Relaxed structures: Fe2Te3Se

One point defect at a time was put into Fe2Te3Se: Se vacancy; Se-on-Te antisite (site 2 of 3). The perfect cell has 24 atoms. Its lattice was held, and the atoms relaxed.

Fe2Te3Se (Pm), relaxed in HSE06:
{"group": "Pm", "cell": {"a": 5.116, "b": 3.834, "c": 6.152, "beta": 90.52}, "sites": [["Fe", "1a", 0.0009, 0, 0.0002], ["Fe", "1b", 0.5134, 0.5, 0.5104], ["Se", "1b", 0.7188, 0.5, 0.8742], ["Te", "1a", 0.2278, 0, 0.6397], ["Te", "1a", 0.7933, 0, 0.373], ["Te", "1b", 0.2977, 0.5, 0.1306]]}

A neutral Se vacancy in Fe2Te3Se (Pm), 24-atom cell, relaxed in HSE06:
23
Lattice="-5.0249 0 -6.1803 5.2068 0 -6.1222 5.1158 -7.6673 0.0291" pbc="T T T"
Fe 0.223 -0.104 -12.266
Te 1.695 -1.955 -11.466
Te 4.196 -3.829 -9.974
Te -0.92 -0.004 -10.003
Fe 2.772 -5.75 -9.116
Fe 2.753 -1.917 -9.136
Te 1.273 -3.848 -8.356
Te 1.27 -0.008 -8.343
Se 3.776 -5.75 -6.885
Se -1.343 -1.913 -6.92
Se 3.773 -1.921 -6.891
Fe 5.188 -3.834 -6.111
Fe 0.132 -3.729 -6.115
Fe 0.072 0 -6.14
Te 1.546 -5.75 -5.375
Te 6.893 -5.75 -5.449
Te 1.604 -1.879 -5.315
Te 4.099 -7.66 -3.834
Te 4.099 -3.841 -3.834
Fe 2.592 -5.75 -3.075
Fe 2.662 -1.917 -2.984
Te 6.298 -7.653 -2.176
Te 1.179 -3.825 -2.192

A neutral Se vacancy in Fe2Te3Se (Pm), 24-atom cell, relaxed in PBEsol:
23
Lattice="-4.9404 0 -6.0466 5.2003 0 -6.0559 5.0703 -7.5422 -0.0046" pbc="T T T"
Te 1.699 -1.929 -11.226
Te 4.189 -3.765 -9.893
Te -0.881 -0.007 -9.888
Fe 2.821 -5.657 -8.974
Fe 2.796 -1.896 -8.998
Te 6.457 -7.533 -8.169
Te 1.37 -3.798 -8.17
Se 3.887 -5.657 -6.854
Se -1.205 -1.888 -6.87
Se 3.866 -1.883 -6.874
Fe 5.167 -3.746 -6.047
Fe 0.184 -3.649 -6.018
Fe 5.254 -0.122 -6.023
Fe 0.097 -0.025 -6.043
Te 1.468 -5.657 -5.26
Te 6.76 -5.657 -5.323
Te 1.569 -1.842 -5.175
Te 4.019 -7.517 -3.855
Te 4.019 -3.796 -3.855
Fe 2.562 -5.657 -3.093
Fe 2.666 -1.875 -2.947
Te 6.31 -7.515 -2.124
Te 1.257 -3.78 -2.113

A neutral Se vacancy in Fe2Te3Se (Pm), 24-atom cell, relaxed in r2SCAN:
23
Lattice="-5.0219 0 -6.1386 5.2593 0 -6.126 5.1406 -7.6308 0.0063" pbc="T T T"
Fe 0.3 -0.123 -12.222
Te 1.706 -1.951 -11.391
Te 4.235 -3.806 -9.991
Te -0.906 -0.009 -9.997
Fe 2.836 -5.723 -9.089
Fe 2.809 -1.91 -9.123
Te 6.496 -7.629 -8.29
Te 1.35 -3.841 -8.299
Se 3.898 -5.723 -6.922
Se -1.261 -1.907 -6.937
Se 3.879 -1.909 -6.931
Fe 5.241 -3.8 -6.115
Fe 0.181 -3.692 -6.09
Fe 0.1 -0.015 -6.121
Te 6.888 -5.723 -5.412
Te 1.508 -5.723 -5.334
Te 1.587 -1.865 -5.258
Te 4.089 -7.611 -3.877
Te 4.089 -3.835 -3.877
Fe 2.591 -5.723 -3.128
Fe 2.69 -1.905 -2.991
Te 6.372 -7.605 -2.16
Te 1.237 -3.818 -2.164

A neutral Se vacancy in Fe2Te3Se (Pm), 24-atom cell, relaxed in r2SCAN+rVV10:
23
Lattice="-4.9986 0 -6.1143 5.2331 0 -6.1003 5.1159 -7.599 0.007" pbc="T T T"
Fe 0.29 -0.115 -12.174
Te 1.695 -1.939 -11.344
Te 4.213 -3.791 -9.952
Te -0.903 -0.008 -9.959
Fe 2.823 -5.699 -9.053
Fe 2.794 -1.903 -9.085
Te 6.466 -7.597 -8.252
Te 1.342 -3.827 -8.263
Se 3.879 -5.699 -6.894
Se -1.257 -1.898 -6.912
Se 3.859 -1.901 -6.905
Fe 5.214 -3.785 -6.09
Fe 0.173 -3.685 -6.067
Fe 0.098 -0.015 -6.097
Te 6.862 -5.699 -5.392
Te 1.5 -5.699 -5.308
Te 1.578 -1.86 -5.236
Te 4.07 -7.579 -3.863
Te 4.07 -3.82 -3.863
Fe 2.583 -5.699 -3.106
Fe 2.677 -1.897 -2.977
Te 1.232 -3.801 -2.152
Te 6.341 -7.572 -2.149

A neutral Se-on-Te antisite (site 2 of 3) in Fe2Te3Se (Pm), 24-atom cell, relaxed in HSE06:
24
Lattice="-5.0249 0 -6.1803 5.2068 0 -6.1222 5.1158 -7.6673 0.0291" pbc="T T T"
Fe 0.193 0 -12.284
Te 1.688 -1.912 -11.491
Te 4.193 -3.809 -9.978
Te -0.837 0 -9.949
Fe 2.778 -5.749 -9.142
Fe 2.725 -1.872 -9.137
Te 1.279 -3.828 -8.361
Se 1.27 0 -8.385
Se 3.781 -5.743 -6.909
Se -1.335 -1.924 -6.938
Se 3.773 -1.899 -6.899
Fe 0.121 0 -6.213
Fe 0.093 -3.833 -6.146
Fe 5.208 -3.835 -6.117
Te 1.619 -1.903 -5.352
Te 1.597 -5.755 -5.34
Te 6.734 -5.764 -5.323
Te -1.001 0 -3.881
Te 4.102 -3.858 -3.827
Fe 2.634 -5.796 -2.986
Fe 2.687 -1.918 -2.991
Te 1.188 -3.839 -2.21
Te 1.197 0 -2.213
Se 3.682 -5.769 -0.748

A neutral Se-on-Te antisite (site 2 of 3) in Fe2Te3Se (Pm), 24-atom cell, relaxed in PBEsol:
24
Lattice="-4.9404 0 -6.0466 5.2003 0 -6.0559 5.0703 -7.5422 -0.0046" pbc="T T T"
Te 1.665 -1.88 -11.256
Te 4.165 -3.741 -9.883
Te -0.836 0 -9.835
Fe 2.815 -5.653 -9.009
Fe 2.761 -1.836 -8.996
Te 1.377 -3.763 -8.187
Se 1.394 0 -8.204
Se 3.882 -5.657 -6.879
Se -1.189 -1.885 -6.874
Se 3.859 -1.873 -6.863
Fe 5.191 -3.775 -6.052
Fe 0.164 0 -6.12
Fe 0.121 -3.767 -6.047
Fe 5.19 0 -6.046
Te 1.535 -5.662 -5.204
Te 6.636 -5.668 -5.231
Te 1.566 -1.874 -5.226
Te -1.018 0 -3.861
Te 4.035 -3.802 -3.832
Fe 2.685 -1.889 -2.957
Fe 2.631 -5.706 -2.945
Te 1.247 -3.779 -2.135
Te 1.255 0 -2.142
Se 3.729 -5.669 -0.812

A neutral Se-on-Te antisite (site 2 of 3) in Fe2Te3Se (Pm), 24-atom cell, relaxed in r2SCAN:
24
Lattice="-5.0219 0 -6.1386 5.2593 0 -6.126 5.1406 -7.6308 0.0063" pbc="T T T"
Fe 0.245 0 -12.244
Te 1.688 -1.902 -11.419
Te 4.224 -3.788 -9.99
Te -0.847 0 -9.95
Fe 2.834 -5.722 -9.129
Fe 2.781 -1.863 -9.122
Te 1.355 -3.809 -8.314
Se 1.358 0 -8.333
Se -1.254 -1.91 -6.951
Se 3.887 -5.721 -6.944
Se 3.865 -1.893 -6.93
Fe 0.16 0 -6.191
Fe 0.125 -3.812 -6.126
Fe 5.266 -3.819 -6.119
Te 1.57 -5.729 -5.287
Te 6.741 -5.735 -5.303
Te 1.6 -1.896 -5.309
Te 4.105 -3.842 -3.858
Te -1.022 0 -3.891
Fe 2.662 -5.768 -2.99
Fe 2.715 -1.909 -2.997
Te 1.236 -3.822 -2.182
Te 1.246 0 -2.186
Se 3.747 -5.738 -0.798

A neutral Se-on-Te antisite (site 2 of 3) in Fe2Te3Se (Pm), 24-atom cell, relaxed in r2SCAN+rVV10:
24
Lattice="-4.9986 0 -6.1143 5.2331 0 -6.1003 5.1159 -7.599 0.007" pbc="T T T"
Fe 0.24 0 -12.196
Te 1.679 -1.894 -11.37
Te 4.201 -3.772 -9.951
Te -0.845 0 -9.912
Fe 2.818 -5.697 -9.091
Fe 2.766 -1.854 -9.083
Te 1.348 -3.793 -8.277
Se 1.353 0 -8.295
Se 3.869 -5.697 -6.918
Se -1.247 -1.902 -6.925
Se 3.848 -1.884 -6.903
Fe 0.157 0 -6.167
Fe 0.122 -3.796 -6.101
Fe 5.237 -3.803 -6.094
Te 1.561 -5.705 -5.263
Te 6.707 -5.711 -5.278
Te 1.591 -1.888 -5.285
Te -1.018 0 -3.879
Te 4.084 -3.827 -3.844
Fe 2.648 -5.745 -2.976
Fe 2.701 -1.902 -2.984
Te 1.231 -3.806 -2.17
Te 1.24 0 -2.175
Se 3.73 -5.715 -0.796
